Relaxed structures: InGaO3

Biaxial strain was applied to InGaO3 in the (010) plane. Positive strain is tensile. The atoms and the rest of the lattice relaxed, so that the only stress is the imposed one.

InGaO3 (Cmc21), -1% biaxial strain in the (010) plane, relaxed in HSE06+D3 (VASP):
{"group": "Cmc2_1", "cell": {"a": 3.216, "b": 15.326, "c": 5.106}, "sites": [["Ga", "4a", 0, 0.4046, 0.9473], ["In", "4a", 0, 0.1729, 0.9965], ["O", "4a", 0, 0.0646, 0.2988], ["O", "4a", 0, 0.2907, 0.7683], ["O", "4a", 0, 0.3839, 0.2935]]}

InGaO3 (Cmc21), -1% biaxial strain in the (010) plane, relaxed in rev-vdW-DF2 (VASP):
{"group": "Cmc2_1", "cell": {"a": 3.258, "b": 15.029, "c": 5.141}, "sites": [["Ga", "4a", 0, 0.4101, 0.9479], ["In", "4a", 0, 0.1711, 0.9958], ["O", "4a", 0, 0.0596, 0.2949], ["O", "4a", 0, 0.2921, 0.769], ["O", "4a", 0, 0.3896, 0.2967]]}

InGaO3 (Cmc21), -1% biaxial strain in the (010) plane, relaxed in r2SCAN+D3(BJ) (VASP):
{"group": "Cmc2_1", "cell": {"a": 3.241, "b": 14.829, "c": 5.094}, "sites": [["Ga", "4a", 0, 0.4113, 0.9471], ["In", "4a", 0, 0.1708, 0.9965], ["O", "4a", 0, 0.0588, 0.2947], ["O", "4a", 0, 0.2924, 0.7701], ["O", "4a", 0, 0.3895, 0.296]]}

InGaO3 (Cmc21), +1% biaxial strain in the (010) plane, relaxed in HSE06+D3 (VASP):
{"group": "Cmc2_1", "cell": {"a": 3.281, "b": 15.045, "c": 5.209}, "sites": [["Ga", "4a", 0, 0.4018, 0.9485], ["In", "4a", 0, 0.1708, 0.9957], ["O", "4a", 0, 0.0668, 0.3079], ["O", "4a", 0, 0.2893, 0.7605], ["O", "4a", 0, 0.3839, 0.2918]]}

InGaO3 (Cmc21), +1% biaxial strain in the (010) plane, relaxed in rev-vdW-DF2 (VASP):
{"group": "Cmc2_1", "cell": {"a": 3.324, "b": 14.679, "c": 5.245}, "sites": [["Ga", "4a", 0, 0.4079, 0.9491], ["In", "4a", 0, 0.1687, 0.9951], ["O", "4a", 0, 0.061, 0.3047], ["O", "4a", 0, 0.2907, 0.7607], ["O", "4a", 0, 0.3902, 0.2949]]}

InGaO3 (Cmc21), +1% biaxial strain in the (010) plane, relaxed in r2SCAN+D3(BJ) (VASP):
{"group": "Cmc2_1", "cell": {"a": 3.306, "b": 14.467, "c": 5.197}, "sites": [["Ga", "4a", 0, 0.4093, 0.5518], ["In", "4a", 0, 0.1683, 0.5045], ["O", "4a", 0, 0.0602, 0.1952], ["O", "4a", 0, 0.291, 0.7385], ["O", "4a", 0, 0.3903, 0.2056]]}

InGaO3 (Cmc21), +2% biaxial strain in the (010) plane, relaxed in HSE06+D3 (VASP):
{"group": "Cmc2_1", "cell": {"a": 3.314, "b": 14.833, "c": 5.26}, "sites": [["Ga", "4a", 0, 0.4011, 0.5508], ["In", "4a", 0, 0.1694, 0.5048], ["O", "4a", 0, 0.0672, 0.188], ["O", "4a", 0, 0.2888, 0.7431], ["O", "4a", 0, 0.3847, 0.2088]]}

InGaO3 (Cmc21), +2% biaxial strain in the (010) plane, relaxed in rev-vdW-DF2 (VASP):
{"group": "Cmc2_1", "cell": {"a": 3.357, "b": 14.482, "c": 5.297}, "sites": [["Ga", "4a", 0, 0.4071, 0.9496], ["In", "4a", 0, 0.1673, 0.9946], ["O", "4a", 0, 0.0616, 0.3093], ["O", "4a", 0, 0.2901, 0.7568], ["O", "4a", 0, 0.3909, 0.2941]]}

InGaO3 (Cmc21), +2% biaxial strain in the (010) plane, relaxed in r2SCAN+D3(BJ) (VASP):
{"group": "Cmc2_1", "cell": {"a": 3.339, "b": 14.262, "c": 5.249}, "sites": [["Ga", "4a", 0, 0.4088, 0.9488], ["In", "4a", 0, 0.1669, 0.995], ["O", "4a", 0, 0.0606, 0.3095], ["O", "4a", 0, 0.2905, 0.7576], ["O", "4a", 0, 0.3911, 0.2936]]}

InGaO3 (Cmc21), +2% biaxial strain in the (010) plane, other dimensions held, relaxed in HSE06+D3 (VASP):
{"group": "Cmc2_1", "cell": {"a": 3.314, "b": 15.202, "c": 5.26}, "sites": [["Ga", "4a", 0, 0.3978, 0.551], ["In", "4a", 0, 0.1711, 0.5048], ["O", "4a", 0, 0.0707, 0.1877], ["O", "4a", 0, 0.2881, 0.743], ["O", "4a", 0, 0.3816, 0.2091]]}

InGaO3 (Cmc21), +2% biaxial strain in the (010) plane, other dimensions held, relaxed in rev-vdW-DF2 (VASP):
{"group": "Cmc2_1", "cell": {"a": 3.357, "b": 14.863, "c": 5.297}, "sites": [["Ga", "4a", 0, 0.4035, 0.9494], ["In", "4a", 0, 0.1688, 0.9946], ["O", "4a", 0, 0.0648, 0.3096], ["O", "4a", 0, 0.2895, 0.7572], ["O", "4a", 0, 0.3876, 0.2936]]}

InGaO3 (Cmc21), +2% biaxial strain in the (010) plane, other dimensions held, relaxed in r2SCAN+D3(BJ) (VASP):
{"group": "Cmc2_1", "cell": {"a": 3.339, "b": 14.645, "c": 5.249}, "sites": [["Ga", "4a", 0, 0.4049, 0.9486], ["In", "4a", 0, 0.1684, 0.9949], ["O", "4a", 0, 0.0639, 0.3099], ["O", "4a", 0, 0.2898, 0.7579], ["O", "4a", 0, 0.3878, 0.2931]]}
